Relaxed structures: WCrO4

Biaxial strain was applied to WCrO4 in the (110) plane. Positive strain is tensile. Indices refer to the conventional cell of the ordered crystal (P-421m). The atoms and the rest of the lattice relaxed, so that the only stress is the imposed one.

WCrO4 (P-421m), -1.5% biaxial strain in the (110) plane, spin-polarized, relaxed in PBEsol (Quantum ESPRESSO):
{"group": "Cmm2", "cell": {"a": 6.529, "b": 6.662, "c": 5.454}, "sites": [["Cr", "2a", 0, 0, 0.6022], ["Cr", "2b", 0, 0.5, 0.3977], ["O", "4d", 0.2027, 0.5, 0.1256], ["O", "4d", 0.2189, 0.5, 0.6183], ["O", "4e", 0, 0.2046, 0.8753], ["O", "4e", 0, 0.2179, 0.3807], ["W", "2a", 0, 0, 0.1514], ["W", "2b", 0, 0.5, 0.8489]]}

WCrO4 (P-421m), +1.5% biaxial strain in the (110) plane, spin-polarized, relaxed in PBEsol (Quantum ESPRESSO):
{"group": "Cmm2", "cell": {"a": 6.595, "b": 6.728, "c": 5.62}, "sites": [["Cr", "2a", 0, 0, 0.3961], ["Cr", "2b", 0, 0.5, 0.6036], ["O", "4d", 0.2034, 0, 0.1219], ["O", "4d", 0.2153, 0, 0.6187], ["O", "4e", 0, 0.2857, 0.3803], ["O", "4e", 0, 0.2946, 0.8788], ["W", "2a", 0, 0, 0.8484], ["W", "2b", 0, 0.5, 0.1525]]}

WCrO4 (P-421m), +3% biaxial strain in the (110) plane, spin-polarized, relaxed in PBEsol (Quantum ESPRESSO):
{"group": "Cmm2", "cell": {"a": 6.562, "b": 6.828, "c": 5.703}, "sites": [["Cr", "2a", 0, 0, 0.3944], ["Cr", "2b", 0, 0.5, 0.6043], ["O", "4d", 0.2031, 0, 0.1202], ["O", "4d", 0.2136, 0, 0.6185], ["O", "4e", 0, 0.2885, 0.3795], ["O", "4e", 0, 0.2927, 0.8812], ["W", "2a", 0, 0, 0.8489], ["W", "2b", 0, 0.5, 0.1537]]}

WCrO4 (P-421m), +3% biaxial strain in the (110) plane, other dimensions held, spin-polarized, relaxed in PBEsol (Quantum ESPRESSO):
{"group": "Cmm2", "cell": {"a": 6.629, "b": 6.828, "c": 5.703}, "sites": [["Cr", "2a", 0, 0, 0.3943], ["Cr", "2b", 0, 0.5, 0.6049], ["O", "4d", 0.2043, 0, 0.1196], ["O", "4d", 0.2129, 0, 0.6192], ["O", "4e", 0, 0.2889, 0.3793], ["O", "4e", 0, 0.2926, 0.8814], ["W", "2a", 0, 0, 0.8491], ["W", "2b", 0, 0.5, 0.1528]]}
